Relaxed structures: Cu2CdGeTe4

In Cu2CdGeTe4, one Cu atom in 8 was replaced by Hf or Re. All runs used one cell of 32 atoms, in which the atoms and the lattice relaxed.

Hf substituting for Cu in Cu2CdGeTe4 (I-42m), 1 in 8, relaxed in r2SCAN:
{"group": "I-4", "cell": {"a": 8.803, "c": 24.641}, "sites": [["Cd", "8g", 0.2352, 0.7498, 0.8694], ["Cu", "2a", 0, 0, 0], ["Cu", "2c", 0, 0.5, 0.25], ["Cu", "2d", 0, 0.5, 0.75], ["Cu", "4e", 0, 0, 0.2518], ["Cu", "4f", 0, 0.5, 0.5084], ["Ge", "8g", 0.2468, 0.7531, 0.1272], ["Hf", "2b", 0, 0, 0.5], ["Te", "8g", 0.0001, 0.2646, 0.4414], ["Te", "8g", 0.0104, 0.2453, 0.9425], ["Te", "8g", 0.011, 0.7518, 0.1964], ["Te", "8g", 0.0132, 0.7486, 0.6949]]}

Hf substituting for Cu in Cu2CdGeTe4 (I-42m), 1 in 8, relaxed in PBEsol:
{"group": "I-4", "cell": {"a": 8.724, "c": 24.389}, "sites": [["Cd", "8g", 0.2358, 0.7496, 0.8698], ["Cu", "2a", 0, 0, 0], ["Cu", "2c", 0, 0.5, 0.25], ["Cu", "2d", 0, 0.5, 0.75], ["Cu", "4e", 0, 0, 0.2518], ["Cu", "4f", 0, 0.5, 0.5079], ["Ge", "8g", 0.2467, 0.7529, 0.1272], ["Hf", "2b", 0, 0, 0.5], ["Te", "8g", 0.0003, 0.7337, 0.4415], ["Te", "8g", 0.0092, 0.7518, 0.1971], ["Te", "8g", 0.0096, 0.2453, 0.9433], ["Te", "8g", 0.0117, 0.7486, 0.6955]]}

Re substituting for Cu in Cu2CdGeTe4 (I-42m), 1 in 8, relaxed in r2SCAN:
{"group": "I-4", "cell": {"a": 8.767, "c": 24.255}, "sites": [["Cd", "8g", 0.2363, 0.7474, 0.872], ["Cu", "2a", 0, 0, 0], ["Cu", "2c", 0, 0.5, 0.25], ["Cu", "2d", 0, 0.5, 0.75], ["Cu", "4e", 0, 0, 0.2513], ["Cu", "4f", 0, 0.5, 0.5041], ["Ge", "8g", 0.2454, 0.253, 0.3748], ["Re", "2b", 0, 0, 0.5], ["Te", "8g", 0.0024, 0.7503, 0.4459], ["Te", "8g", 0.0104, 0.7505, 0.1948], ["Te", "8g", 0.0159, 0.7492, 0.694], ["Te", "8g", 0.0166, 0.2477, 0.9436]]}

Re substituting for Cu in Cu2CdGeTe4 (I-42m), 1 in 8, relaxed in PBEsol:
{"group": "I-4", "cell": {"a": 8.693, "c": 24.031}, "sites": [["Cd", "8g", 0.235, 0.7473, 0.872], ["Cu", "2a", 0, 0, 0], ["Cu", "2c", 0, 0.5, 0.25], ["Cu", "2d", 0, 0.5, 0.75], ["Cu", "4e", 0, 0, 0.2516], ["Cu", "4f", 0, 0.5, 0.5036], ["Ge", "8g", 0.2444, 0.2537, 0.3748], ["Re", "2b", 0, 0, 0.5], ["Te", "8g", 0.0048, 0.7495, 0.446], ["Te", "8g", 0.0086, 0.7508, 0.1957], ["Te", "8g", 0.0149, 0.7491, 0.6945], ["Te", "8g", 0.016, 0.2478, 0.9444]]}
